Relaxed structures: Cd3HgTe4

In Cd3HgTe4, every Te atom was replaced by S or Se. Each began in the structure of Cd3HgTe4, and the atoms and the lattice relaxed within its symmetry.

Cd3HgTe4 (Pm-3m), unstable to distortion according to a learned potential, relaxed in WC (GPAW):
{"group": "Pm-3m", "cell": {"a": 5.996}, "sites": [["Cd", "3c", 0, 0.5, 0.5], ["Hg", "1a", 0, 0, 0], ["Te", "1b", 0.5, 0.5, 0.5], ["Te", "3d", 0, 0, 0.5]]}

Cd3HgTe4 (Pm-3m), unstable to distortion according to a learned potential, relaxed in r2SCAN+D3(BJ) (VASP):
{"group": "Pm-3m", "cell": {"a": 6.049}, "sites": [["Cd", "3c", 0, 0.5, 0.5], ["Hg", "1a", 0, 0, 0], ["Te", "1b", 0.5, 0.5, 0.5], ["Te", "3d", 0, 0, 0.5]]}

Cd3HgTe4 (Pm-3m), unstable to distortion according to a learned potential, relaxed in MS-PBEl (VASP):
{"group": "Pm-3m", "cell": {"a": 6.065}, "sites": [["Cd", "3c", 0, 0.5, 0.5], ["Hg", "1a", 0, 0, 0], ["Te", "1b", 0.5, 0.5, 0.5], ["Te", "3d", 0, 0, 0.5]]}

Cd3HgTe4 (Pm-3m), unstable to distortion according to a learned potential, relaxed in LDA (CP2K):
{"group": "Pm-3m", "cell": {"a": 5.973}, "sites": [["Cd", "3c", 0, 0.5, 0.5], ["Hg", "1a", 0, 0, 0], ["Te", "1b", 0.5, 0.5, 0.5], ["Te", "3d", 0, 0, 0.5]]}

Cd3HgS4 (Pm-3m), unstable to distortion according to a learned potential, relaxed in r2SCAN (our DFT code):
{"group": "Pm-3m", "cell": {"a": 5.471}, "sites": [["Cd", "3c", 0, 0.5, 0.5], ["Hg", "1a", 0, 0, 0], ["S", "1b", 0.5, 0.5, 0.5], ["S", "3d", 0, 0, 0.5]]}

Cd3HgS4 (Pm-3m), unstable to distortion according to a learned potential, relaxed in PBEsol (our DFT code):
{"group": "Pm-3m", "cell": {"a": 5.411}, "sites": [["Cd", "3c", 0, 0.5, 0.5], ["Hg", "1a", 0, 0, 0], ["S", "1b", 0.5, 0.5, 0.5], ["S", "3d", 0, 0, 0.5]]}

Cd3HgS4 (Pm-3m), unstable to distortion according to a learned potential, relaxed in WC (GPAW):
{"group": "Pm-3m", "cell": {"a": 5.416}, "sites": [["Cd", "3c", 0, 0.5, 0.5], ["Hg", "1a", 0, 0, 0], ["S", "1b", 0.5, 0.5, 0.5], ["S", "3d", 0, 0, 0.5]]}

Cd3HgS4 (Pm-3m), unstable to distortion according to a learned potential, relaxed in r2SCAN+D3(BJ) (VASP):
{"group": "Pm-3m", "cell": {"a": 5.449}, "sites": [["Cd", "3c", 0, 0.5, 0.5], ["Hg", "1a", 0, 0, 0], ["S", "1b", 0.5, 0.5, 0.5], ["S", "3d", 0, 0, 0.5]]}

Cd3HgS4 (Pm-3m), unstable to distortion according to a learned potential, relaxed in MS-PBEl (VASP):
{"group": "Pm-3m", "cell": {"a": 5.506}, "sites": [["Cd", "3c", 0, 0.5, 0.5], ["Hg", "1a", 0, 0, 0], ["S", "1b", 0.5, 0.5, 0.5], ["S", "3d", 0, 0, 0.5]]}

Cd3HgS4 (Pm-3m), unstable to distortion according to a learned potential, relaxed in HSE06 (our DFT code):
{"group": "Pm-3m", "cell": {"a": 5.47}, "sites": [["Cd", "3c", 0, 0.5, 0.5], ["Hg", "1a", 0, 0, 0], ["S", "1b", 0.5, 0.5, 0.5], ["S", "3d", 0, 0, 0.5]]}

Cd3HgS4 (Pm-3m), unstable to distortion according to a learned potential, relaxed in LDA (CP2K):
{"group": "Pm-3m", "cell": {"a": 5.391}, "sites": [["Cd", "3c", 0, 0.5, 0.5], ["Hg", "1a", 0, 0, 0], ["S", "1b", 0.5, 0.5, 0.5], ["S", "3d", 0, 0, 0.5]]}

Cd3HgSe4 (Pm-3m), unstable to distortion according to a learned potential, relaxed in r2SCAN (our DFT code):
{"group": "Pm-3m", "cell": {"a": 5.699}, "sites": [["Cd", "3c", 0, 0.5, 0.5], ["Hg", "1a", 0, 0, 0], ["Se", "1b", 0.5, 0.5, 0.5], ["Se", "3d", 0, 0, 0.5]]}

Cd3HgSe4 (Pm-3m), unstable to distortion according to a learned potential, relaxed in PBEsol (our DFT code):
{"group": "Pm-3m", "cell": {"a": 5.64}, "sites": [["Cd", "3c", 0, 0.5, 0.5], ["Hg", "1a", 0, 0, 0], ["Se", "1b", 0.5, 0.5, 0.5], ["Se", "3d", 0, 0, 0.5]]}

Cd3HgSe4 (Pm-3m), unstable to distortion according to a learned potential, relaxed in WC (GPAW):
{"group": "Pm-3m", "cell": {"a": 5.644}, "sites": [["Cd", "3c", 0, 0.5, 0.5], ["Hg", "1a", 0, 0, 0], ["Se", "1b", 0.5, 0.5, 0.5], ["Se", "3d", 0, 0, 0.5]]}

Cd3HgSe4 (Pm-3m), unstable to distortion according to a learned potential, relaxed in r2SCAN+D3(BJ) (VASP):
{"group": "Pm-3m", "cell": {"a": 5.674}, "sites": [["Cd", "3c", 0, 0.5, 0.5], ["Hg", "1a", 0, 0, 0], ["Se", "1b", 0.5, 0.5, 0.5], ["Se", "3d", 0, 0, 0.5]]}

Cd3HgSe4 (Pm-3m), unstable to distortion according to a learned potential, relaxed in MS-PBEl (VASP):
{"group": "Pm-3m", "cell": {"a": 5.722}, "sites": [["Cd", "3c", 0, 0.5, 0.5], ["Hg", "1a", 0, 0, 0], ["Se", "1b", 0.5, 0.5, 0.5], ["Se", "3d", 0, 0, 0.5]]}

Cd3HgSe4 (Pm-3m), unstable to distortion according to a learned potential, relaxed in HSE06 (our DFT code):
{"group": "Pm-3m", "cell": {"a": 5.7}, "sites": [["Cd", "3c", 0, 0.5, 0.5], ["Hg", "1a", 0, 0, 0], ["Se", "1b", 0.5, 0.5, 0.5], ["Se", "3d", 0, 0, 0.5]]}

Cd3HgSe4 (Pm-3m), unstable to distortion according to a learned potential, relaxed in LDA (CP2K):
{"group": "Pm-3m", "cell": {"a": 5.605}, "sites": [["Cd", "3c", 0, 0.5, 0.5], ["Hg", "1a", 0, 0, 0], ["Se", "1b", 0.5, 0.5, 0.5], ["Se", "3d", 0, 0, 0.5]]}
